Relaxed structures: WPd3

Hydrostatic pressure was applied to WPd3. The atoms and the lattice relaxed at each pressure.

WPd3 (I4/mmm), relaxed in r2SCAN+D3(BJ)-ATM:
{"group": "I4/mmm", "cell": {"a": 3.839, "c": 7.962}, "sites": [["Pd", "2b", 0, 0, 0.5], ["Pd", "4d", 0, 0.5, 0.25], ["W", "2a", 0, 0, 0]]}

WPd3 (I4/mmm), at 2.5 GPa, relaxed in r2SCAN:
{"group": "I4/mmm", "cell": {"a": 3.836, "c": 7.951}, "sites": [["Pd", "2b", 0, 0, 0.5], ["Pd", "4d", 0, 0.5, 0.25], ["W", "2a", 0, 0, 0]]}

WPd3 (I4/mmm), at 2.5 GPa, relaxed in PBEsol:
{"group": "I4/mmm", "cell": {"a": 3.82, "c": 7.889}, "sites": [["Pd", "2b", 0, 0, 0.5], ["Pd", "4d", 0, 0.5, 0.25], ["W", "2a", 0, 0, 0]]}

WPd3 (I4/mmm), at 2.5 GPa, relaxed in r2SCAN+D3(BJ)-ATM:
{"group": "I4/mmm", "cell": {"a": 3.828, "c": 7.934}, "sites": [["Pd", "2b", 0, 0, 0.5], ["Pd", "4d", 0, 0.5, 0.25], ["W", "2a", 0, 0, 0]]}

WPd3 (I4/mmm), at 2.5 GPa, relaxed in HSE06:
{"group": "I4/mmm", "cell": {"a": 3.821, "c": 7.941}, "sites": [["Pd", "2b", 0, 0, 0.5], ["Pd", "4d", 0, 0.5, 0.25], ["W", "2a", 0, 0, 0]]}

WPd3 (I4/mmm), at 5 GPa, relaxed in r2SCAN:
{"group": "I4/mmm", "cell": {"a": 3.824, "c": 7.925}, "sites": [["Pd", "2b", 0, 0, 0.5], ["Pd", "4d", 0, 0.5, 0.25], ["W", "2a", 0, 0, 0]]}

WPd3 (I4/mmm), at 5 GPa, relaxed in PBEsol:
{"group": "I4/mmm", "cell": {"a": 3.809, "c": 7.865}, "sites": [["Pd", "2b", 0, 0, 0.5], ["Pd", "4d", 0, 0.5, 0.25], ["W", "2a", 0, 0, 0]]}

WPd3 (I4/mmm), at 5 GPa, relaxed in r2SCAN+D3(BJ)-ATM:
{"group": "I4/mmm", "cell": {"a": 3.817, "c": 7.909}, "sites": [["Pd", "2b", 0, 0, 0.5], ["Pd", "4d", 0, 0.5, 0.25], ["W", "2a", 0, 0, 0]]}

WPd3 (I4/mmm), at 5 GPa, relaxed in HSE06:
{"group": "I4/mmm", "cell": {"a": 3.81, "c": 7.915}, "sites": [["Pd", "2b", 0, 0, 0.5], ["Pd", "4d", 0, 0.5, 0.25], ["W", "2a", 0, 0, 0]]}

WPd3 (I4/mmm), at 10 GPa, relaxed in r2SCAN:
{"group": "I4/mmm", "cell": {"a": 3.803, "c": 7.876}, "sites": [["Pd", "2b", 0, 0, 0.5], ["Pd", "4d", 0, 0.5, 0.25], ["W", "2a", 0, 0, 0]]}

WPd3 (I4/mmm), at 10 GPa, relaxed in PBEsol:
{"group": "I4/mmm", "cell": {"a": 3.788, "c": 7.819}, "sites": [["Pd", "2b", 0, 0, 0.5], ["Pd", "4d", 0, 0.5, 0.25], ["W", "2a", 0, 0, 0]]}

WPd3 (I4/mmm), at 10 GPa, relaxed in r2SCAN+D3(BJ)-ATM:
{"group": "I4/mmm", "cell": {"a": 3.796, "c": 7.861}, "sites": [["Pd", "2b", 0, 0, 0.5], ["Pd", "4d", 0, 0.5, 0.25], ["W", "2a", 0, 0, 0]]}

WPd3 (I4/mmm), at 10 GPa, relaxed in HSE06:
{"group": "I4/mmm", "cell": {"a": 3.789, "c": 7.866}, "sites": [["Pd", "2b", 0, 0, 0.5], ["Pd", "4d", 0, 0.5, 0.25], ["W", "2a", 0, 0, 0]]}
